Sc2TeS (R-3m)

This crystal was modelled from Y2TeS (P63/mmc; itself a constructed crystal) by relaxing it anew from a structure of space group R-3m, then replacing Y by Sc.

How was it computed?
Our DFT code relaxed the cell in PBEsol, with our DFT code's soft PAW datasets, plane waves to 420 eV, Gaussian smearing of 0.1 eV. A copy was also relaxed with the hybrid HSE06 (our DFT code), the machine-learned potential PET-OMat-S and r2SCAN (VASP).

Computing times, on virtual CPUs of a shared AMD EPYC server
Method | k-points | One run
PBEsol (our DFT code) | 11×11×11 | 29 s on 1 CPU
r2SCAN (VASP) | 11×11×11 | not given
HISS (our DFT code) | 6×6×6 | 90 s on 2 CPUs
HSE06 (our DFT code) | 9×9×9 | 1.7 min on 6 CPUs
RPA@r2SCAN (VASP) | n/a | not given
PET-OMat-S | n/a | under 1 s on 1 CPU
One run is the wall time to compute the 4-atom cell from scratch, at fixed geometry with those k-points, plus any analysis of its bands, orbitals and charges, which differs between methods. The RPA's time for a cell covers about twenty starts of its program, on the primitive cell and several k-meshes, which count as one run.

The formation energy's elemental references include the S8 molecule. The Fermi velocity is from interpolated bands, which at times puts it 10 to 20% too low. HSE06 tends to make a metal's bands too wide and its moments too large, so a GGA is often nearer to measurement. The density of states is a broadened average over interpolated bands, and can be 20% or more from the value at the Fermi level itself.

Where are the atoms?
data_Sc2TeS
_symmetry_space_group_name_H-M 'R-3m'
_symmetry_Int_Tables_number 166
_cell_length_a 3.82
_cell_length_b 3.82
_cell_length_c 19.428
_cell_angle_alpha 90
_cell_angle_beta 90
_cell_angle_gamma 120
loop_
_atom_site_label
_atom_site_fract_x
_atom_site_fract_y
_atom_site_fract_z
S1 0 0 0.5
Sc1 0 0 0.2325
Te1 0 0 0

What does the calculation predict?
Property | PBEsol | HSE06 | PET-OMat-S | r2SCAN
Formation energy (eV/atom) | −1.624 | −1.672 | −1.515 | −1.714
Volume per atom (Å³) | 20.46 | 21.01 | 21.45 | 21.38
Bulk modulus (GPa) | n/a | n/a | 79 | n/a
Density of states at E_F (states/eV per atom) | 0.46 | 0.30 | n/a | 0.45
Mean Fermi velocity (10⁵ m/s) | 2.9 | 3.4 | n/a | 2.8

It has no band gap in PBEsol, and the states at the Fermi level are mainly Sc d. It has none in HSE06 either.

What is known of its stability?
At 0 K, PET-OMat-S finds no imaginary vibration in a supercell of 32 atoms. The RPA's numerical error is about 5 meV per atom in a crystal with a clear gap and 15 in one without, or at times three times that, so it doesn't resolve smaller differences. In RPA@r2SCAN (VASP), at the PBEsol geometry and so with some strain energy, this crystal's formation energy from the elements is −1.683 eV/atom.